Magnetic moments of Gd5GaAl2 (I4/mcm)

The starting structure is that of Ca5Ga3 (I4/mcm), with Ca replaced by Gd, and the Ga on one of its sites replaced by Al.

Method
VASP relaxed the atoms and the lattice in PBE+U, with PBE PAW potentials (Al, Ga_d, Gd), a 520 eV cutoff, Gaussian smearing of 0.1 eV, U = 6 eV on Gd f and 5×5×5 k-points along the computed cell's own vectors. The spins are collinear and spin–orbit coupling is left out, so no moment has an orbital part. An atom's moment is the part within a sphere round it, so the atoms' moments needn't add up to the cell's. In a test, a search of spin orders like the one below ended with antiparallel spins for three in four known antiferromagnets, and with parallel ones for seven in eight ferromagnets.

Computing times, on virtual CPUs of a shared server
Method | k-points | Work | Runs | Total CPU time
PBE+U (VASP) | 5×5×5 | 1 cell of 16 atoms, relaxed | 6 | 69 h
A total includes any relaxation, mostly from another method's geometry, and further runs for band edges, spin states, other properties or references, whose cells and meshes can differ.

The PBE+U formation energy is against the pure elements, each relaxed by the same method, and has no fitted corrections. In a test on known compounds, such values lay typically 0.05 eV per atom from measured enthalpies, and over 0.18 in one case of ten. It doesn't show whether the crystal is stable against other compounds.

Results
Net spin moment of the 16-atom cell: PBE+U gives 76.43 μB
Formation energy: PBE+U gives −0.317 eV/atom
Volume: PBE+U gives 27.43 Å³ per atom

In PBE+U the state given has parallel spins, and no gap or one of under 0.1 eV. Its spins started with sizes of 7 μB on Gd. The crystal was first relaxed from a start with parallel spins, and two other patterns of signs were then tried at that geometry. The first state is the one given. The nearest other had antiparallel spins that don't cancel, with a net moment of 60.95 μB for this cell, and lay 5 meV per atom of Gd above it. So small a difference leaves the true order open. The relaxation kept the symmetry of the atoms and their starting spins. Any distortions of under 0.02 Å were then averaged out.

Structure
The crystal is tetragonal (I4/mcm). Its 16-atom cell in JSON:
{"lattice_angstrom": [[-3.8979, 3.8979, 7.2222], [3.8979, -3.8979, 7.2222], [3.8979, 3.8979, -7.2222]], "species": ["Al", "Al", "Al", "Al", "Ga", "Ga", "Gd", "Gd", "Gd", "Gd", "Gd", "Gd", "Gd", "Gd", "Gd", "Gd"], "fractional": [[0.8799, 0.3799, 0.2598], [0.1201, 0.6201, 0.7402], [0.3799, 0.1201, 0.5], [0.6201, 0.8799, 0.5], [0.25, 0.25, 0.0], [0.75, 0.75, 0.0], [0.5, 0.5, 0.0], [0.0, 0.0, 0.0], [0.5171, 0.0171, 0.837], [0.1801, 0.6801, 0.163], [0.0171, 0.1801, 0.5], [0.6801, 0.5171, 0.5], [0.4829, 0.9829, 0.163], [0.8199, 0.3199, 0.837], [0.9829, 0.8199, 0.5], [0.3199, 0.4829, 0.5]]}

Spin moments in μB, in the same order of atoms:
PBE+U: −0.02 −0.02 −0.02 −0.02 −0.04 −0.04 7.05 7.05 7.05 7.05 7.05 7.05 7.05 7.05 7.05 7.05